Relaxed structures: Mg2GaAl2

Films of Mg2GaAl2 with (001) faces were cut to different thicknesses. Each has the bulk's composition, and bare surfaces. Indices refer to the conventional cell of the ordered crystal (P2/m). The in-plane lattice was held at the bulk's, and all atoms relaxed.

Mg2GaAl2 (P2/m), relaxed in PBEsol (GPAW):
{"group": "P2/m", "cell": {"a": 4.544, "b": 2.952, "c": 7.267, "beta": 107.6}, "sites": [["Al", "2n", 0.1996, 0.5, 0.3967], ["Ga", "1b", 0, 0.5, 0], ["Mg", "2m", 0.3884, 0, 0.7814]]}

Mg2GaAl2 (P2/m), relaxed in MS-B86bl (VASP):
{"group": "P2/m", "cell": {"a": 4.576, "b": 2.985, "c": 7.309, "beta": 107.45}, "sites": [["Al", "2n", 0.2003, 0.5, 0.3977], ["Ga", "1b", 0, 0.5, 0], ["Mg", "2m", 0.3884, 0, 0.7819]]}

The (001) surface of Mg2GaAl2 (P2/m), 6.9 Å film, relaxed in PBEsol (GPAW):
5
Lattice="4.5431 0 0 0 2.9532 0 0 0 18.4663" pbc="T T F"
Al 2.354 1.477 6.549
Mg 0.083 0 7.618
Ga 2.355 1.477 9.233
Mg 0.083 0 10.849
Al 2.355 1.477 11.918

The (001) surface of Mg2GaAl2 (P2/m), 6.9 Å film, relaxed in r2SCAN (VASP):
5
Lattice="4.5056 0 0 0 2.9556 0 0 0 18.4663" pbc="T T F"
Al 2.335 1.478 6.567
Mg 0.082 0 7.627
Ga 2.335 1.478 9.233
Mg 0.082 0 10.839
Al 2.335 1.478 11.899

The (001) surface of Mg2GaAl2 (P2/m), 6.9 Å film, relaxed in MS-B86bl (VASP):
5
Lattice="4.5775 0 0 0 2.9844 0 0 0 18.4663" pbc="T T F"
Al 2.372 1.492 6.537
Mg 0.084 0 7.588
Ga 2.372 1.492 9.233
Mg 0.084 0 10.879
Al 2.372 1.492 11.929

The (001) surface of Mg2GaAl2 (P2/m), 13.8 Å film, relaxed in PBEsol (GPAW):
10
Lattice="4.5431 0 0 0 2.9532 0 0 0 25.3671" pbc="T T F"
Al 2.365 1.477 6.424
Mg 0.096 0 7.536
Ga 2.383 1.477 9.176
Mg 0.12 0 10.693
Al 2.395 1.477 11.953
Al 0.125 1.477 13.414
Mg 2.401 0 14.674
Ga 0.137 1.477 16.191
Mg 2.425 0 17.831
Al 0.156 1.477 18.944

The (001) surface of Mg2GaAl2 (P2/m), 13.8 Å film, relaxed in MS-B86bl (VASP):
10
Lattice="4.5775 0 0 0 2.9844 0 0 0 25.3671" pbc="T T F"
Al 2.302 1.492 6.306
Mg 0.023 0 7.422
Ga 2.356 1.492 9.075
Mg 0.101 0 10.637
Al 2.41 1.492 11.94
Al 0.13 1.492 13.427
Mg 2.438 0 14.73
Ga 0.183 1.492 16.292
Mg 2.517 0 17.945
Al 0.238 1.492 19.061

The (001) surface of Mg2GaAl2 (P2/m), 20.7 Å film, relaxed in PBEsol (GPAW):
15
Lattice="4.5431 0 0 0 2.9532 0 0 0 32.2678" pbc="T T F"
Al 2.403 1.477 6.519
Mg 0.132 0 7.593
Ga 2.408 1.477 9.223
Mg 0.143 0 10.709
Al 2.417 1.477 11.939
Al 0.147 1.477 13.358
Mg 2.423 0 14.605
Ga 0.166 1.477 16.134
Mg 2.452 0 17.663
Al 0.185 1.477 18.91
Al 2.458 1.477 20.329
Mg 0.189 0 21.558
Ga 2.467 1.477 23.045
Mg 0.2 0 24.675
Al 2.472 1.477 25.749

The (001) surface of Mg2GaAl2 (P2/m), 20.7 Å film, relaxed in r2SCAN (VASP) (doubtful):
15
Lattice="4.5056 0 0 0 2.9556 0 0 0 32.2678" pbc="T T F"
Al 2.405 1.478 6.538
Mg 0.153 0 7.621
Ga 2.41 1.478 9.228
Mg 0.157 0 10.725
Al 2.409 1.478 11.934
Al 0.157 1.478 13.369
Mg 2.411 0 14.607
Ga 0.165 1.478 16.134
Mg 2.424 0 17.661
Al 0.172 1.478 18.899
Al 2.425 1.478 20.333
Mg 0.173 0 21.543
Ga 2.425 1.478 23.04
Mg 0.176 0 24.646
Al 2.43 1.478 25.73

The (001) surface of Mg2GaAl2 (P2/m), 20.7 Å film, relaxed in MS-B86bl (VASP):
15
Lattice="4.5775 0 0 0 2.9844 0 0 0 32.2678" pbc="T T F"
Al 2.419 1.492 6.451
Mg 0.129 0 7.489
Ga 2.414 1.492 9.173
Mg 0.136 0 10.644
Al 2.43 1.492 11.907
Al 0.145 1.492 13.322
Mg 2.44 0 14.597
Ga 0.167 1.492 16.134
Mg 2.472 0 17.671
Al 0.19 1.492 18.946
Al 2.482 1.492 20.36
Mg 0.199 0 21.624
Ga 2.497 1.492 23.095
Mg 0.205 0 24.779
Al 2.493 1.492 25.817
